Relaxed structures: RuBi2

In RuBi2, a fraction x of the Bi atoms was replaced by Pb. Every composition used one cell of 12 atoms with 8 of these sites, and the atoms and the lattice relaxed.

RuBi2 (Pnnm), relaxed in SOGGA (VASP):
{"group": "Pnnm", "cell": {"a": 6.178, "b": 6.878, "c": 3.273}, "sites": [["Bi", "4g", 0.1863, 0.3531, 0], ["Ru", "2a", 0, 0, 0]]}

RuBi2 (Pnnm), relaxed in r2SCAN+rVV10+SOC (our DFT code):
{"group": "Pnnm", "cell": {"a": 6.194, "b": 6.923, "c": 3.332}, "sites": [["Bi", "4g", 0.1874, 0.3551, 0], ["Ru", "2a", 0, 0, 0]]}

RuBi2 (Pnnm), relaxed in HISS (our DFT code):
{"group": "Pnnm", "cell": {"a": 6.139, "b": 6.915, "c": 3.282}, "sites": [["Bi", "4g", 0.185, 0.3561, 0], ["Ru", "2a", 0, 0, 0]]}

RuBi2 (Pnnm), relaxed in WC (SIESTA):
{"group": "Pnnm", "cell": {"a": 6.261, "b": 6.961, "c": 3.332}, "sites": [["Bi", "4g", 0.1867, 0.3541, 0], ["Ru", "2a", 0, 0, 0]]}

Ru4Bi7Pb (Cm), relaxed in PBEsol (our DFT code):
{"group": "Cm", "cell": {"a": 12.454, "b": 6.59, "c": 9.282, "beta": 132.06}, "sites": [["Bi", "2a", 0.2266, 0.5, 0.6453], ["Bi", "2a", 0.2292, 0, 0.6463], ["Bi", "2a", 0.2718, 0.5, 0.3579], ["Bi", "4b", 0.0821, 0.2492, 0.8543], ["Bi", "4b", 0.4181, 0.2504, 0.1481], ["Pb", "2a", 0.2708, 0, 0.3416], ["Ru", "2a", 0.0004, 0.5, 0.0015], ["Ru", "2a", 0.4958, 0.5, 0.9965], ["Ru", "4b", 0.0025, 0.2446, 0.503]]}

Ru4Bi7Pb (Cm), relaxed in HSE06 (our DFT code):
{"group": "Cm", "cell": {"a": 12.456, "b": 6.585, "c": 9.282, "beta": 132.05}, "sites": [["Bi", "2a", 0.2273, 0, 0.6407], ["Bi", "2a", 0.272, 0.5, 0.3531], ["Bi", "2a", 0.2739, 0, 0.3578], ["Bi", "4b", 0.0828, 0.2493, 0.8534], ["Bi", "4b", 0.4169, 0.2506, 0.1443], ["Pb", "2a", 0.2287, 0.5, 0.6573], ["Ru", "2a", 0.0042, 0, 0.0036], ["Ru", "2a", 0.4996, 0, 0.9983], ["Ru", "4b", 0.4974, 0.2548, 0.497]]}

Ru4Bi7Pb (Cm), relaxed in HISS (our DFT code):
{"group": "Cm", "cell": {"a": 12.391, "b": 6.561, "c": 9.25, "beta": 131.95}, "sites": [["Bi", "2a", 0.226, 0.5, 0.6408], ["Bi", "2a", 0.2275, 0, 0.646], ["Bi", "2a", 0.2731, 0.5, 0.36], ["Bi", "4b", 0.084, 0.2494, 0.8569], ["Bi", "4b", 0.4163, 0.2508, 0.1455], ["Pb", "2a", 0.2715, 0, 0.3443], ["Ru", "2a", 0.0003, 0.5, 0.0018], ["Ru", "2a", 0.496, 0.5, 0.9965], ["Ru", "4b", 0.0024, 0.2458, 0.5029]]}

RuBiPb (Fdd2), relaxed in PBEsol (our DFT code):
{"group": "Fdd2", "cell": {"a": 13.016, "b": 13.343, "c": 6.571}, "sites": [["Bi", "16b", 0.0937, 0.3169, 0.2502], ["Pb", "16b", 0.1092, 0.3294, 0.7497], ["Ru", "8a", 0, 0, 0.2347], ["Ru", "8a", 0, 0, 0.7655]]}

RuBiPb (Fdd2), relaxed in SOGGA (VASP):
{"group": "Fdd2", "cell": {"a": 13.002, "b": 13.274, "c": 6.516}, "sites": [["Bi", "16b", 0.093, 0.3165, 0.2501], ["Pb", "16b", 0.109, 0.3296, 0.7499], ["Ru", "8a", 0, 0, 0.2348], ["Ru", "8a", 0, 0, 0.7653]]}

RuBiPb (Fdd2), relaxed in r2SCAN+rVV10+SOC (our DFT code):
{"group": "Fdd2", "cell": {"a": 12.913, "b": 13.455, "c": 6.619}, "sites": [["Bi", "16b", 0.094, 0.1831, 0.7496], ["Pb", "16b", 0.1078, 0.1715, 0.2504], ["Ru", "8a", 0, 0, 0.263], ["Ru", "8a", 0, 0, 0.7369]]}

RuBiPb (Fdd2), relaxed in HSE06 (our DFT code):
{"group": "Fdd2", "cell": {"a": 13.091, "b": 13.307, "c": 6.597}, "sites": [["Bi", "16b", 0.0989, 0.3195, 0.2508], ["Pb", "16b", 0.1085, 0.3293, 0.7493], ["Ru", "8a", 0, 0, 0.2391], ["Ru", "8a", 0, 0, 0.7606]]}

RuBiPb (Fdd2), relaxed in HISS (our DFT code):
{"group": "Fdd2", "cell": {"a": 13.043, "b": 13.259, "c": 6.571}, "sites": [["Bi", "16b", 0.0996, 0.3197, 0.251], ["Pb", "16b", 0.1078, 0.3286, 0.7492], ["Ru", "8a", 0, 0, 0.2403], ["Ru", "8a", 0, 0, 0.7593]]}

RuBiPb (Fdd2), relaxed in WC (SIESTA):
{"group": "Fdd2", "cell": {"a": 13.103, "b": 13.521, "c": 6.607}, "sites": [["Bi", "16b", 0.0921, 0.3167, 0.2502], ["Pb", "16b", 0.1073, 0.3282, 0.7498], ["Ru", "8a", 0, 0, 0.2343], ["Ru", "8a", 0, 0, 0.7658]]}

Ru2BiPb3 (C2/m), relaxed in PBEsol (our DFT code):
{"group": "C2/m", "cell": {"a": 13.184, "b": 6.623, "c": 9.39, "beta": 134.46}, "sites": [["Bi", "4i", 0.0721, 0.5, 0.8488], ["Pb", "4i", 0.048, 0, 0.8263], ["Pb", "8j", 0.2222, 0.249, 0.6686], ["Ru", "2c", 0, 0, 0.5], ["Ru", "2d", 0, 0.5, 0.5], ["Ru", "4g", 0, 0.2606, 0]]}

Ru2BiPb3 (C2/m), relaxed in HSE06 (our DFT code):
{"group": "C2/m", "cell": {"a": 13.389, "b": 6.655, "c": 9.508, "beta": 134.48}, "sites": [["Bi", "4i", 0.0445, 0.5, 0.8215], ["Pb", "4i", 0.0246, 0, 0.802], ["Pb", "8j", 0.2221, 0.2476, 0.6947], ["Ru", "2c", 0, 0, 0.5], ["Ru", "2d", 0, 0.5, 0.5], ["Ru", "4g", 0, 0.2568, 0]]}

Ru2BiPb3 (C2/m), relaxed in HISS (our DFT code):
{"group": "C2/m", "cell": {"a": 13.404, "b": 6.621, "c": 9.499, "beta": 134.55}, "sites": [["Bi", "4i", 0.0334, 0.5, 0.8108], ["Pb", "4i", 0.0174, 0, 0.7946], ["Pb", "8j", 0.222, 0.2472, 0.703], ["Ru", "2c", 0, 0, 0.5], ["Ru", "2d", 0, 0.5, 0.5], ["Ru", "4g", 0, 0.2555, 0]]}

RuPb2 (P42/mnm), relaxed in r2SCAN (our DFT code):
{"group": "P4_2/mnm", "cell": {"a": 6.768, "c": 3.418}, "sites": [["Pb", "4f", 0.2201, 0.7799, 0.5], ["Ru", "2a", 0, 0, 0]]}

RuPb2 (P42/mnm), relaxed in SOGGA (VASP):
{"group": "P4_2/mnm", "cell": {"a": 6.725, "c": 3.345}, "sites": [["Pb", "4f", 0.2217, 0.7783, 0.5], ["Ru", "2a", 0, 0, 0]]}

RuPb2 (P42/mnm), relaxed in r2SCAN+rVV10+SOC (our DFT code):
{"group": "P4_2/mnm", "cell": {"a": 6.733, "c": 3.388}, "sites": [["Pb", "4f", 0.2205, 0.7795, 0.5], ["Ru", "2a", 0, 0, 0]]}

RuPb2 (P42/mnm), relaxed in HSE06 (our DFT code):
{"group": "P4_2/mnm", "cell": {"a": 6.754, "c": 3.368}, "sites": [["Pb", "4f", 0.221, 0.779, 0.5], ["Ru", "2a", 0, 0, 0]]}

RuPb2 (P42/mnm), relaxed in HISS (our DFT code):
{"group": "P4_2/mnm", "cell": {"a": 6.724, "c": 3.353}, "sites": [["Pb", "4f", 0.2209, 0.7791, 0.5], ["Ru", "2a", 0, 0, 0]]}

RuPb2 (P42/mnm), relaxed in WC (SIESTA):
{"group": "P4_2/mnm", "cell": {"a": 6.804, "c": 3.397}, "sites": [["Pb", "4f", 0.2213, 0.7787, 0.5], ["Ru", "2a", 0, 0, 0]]}
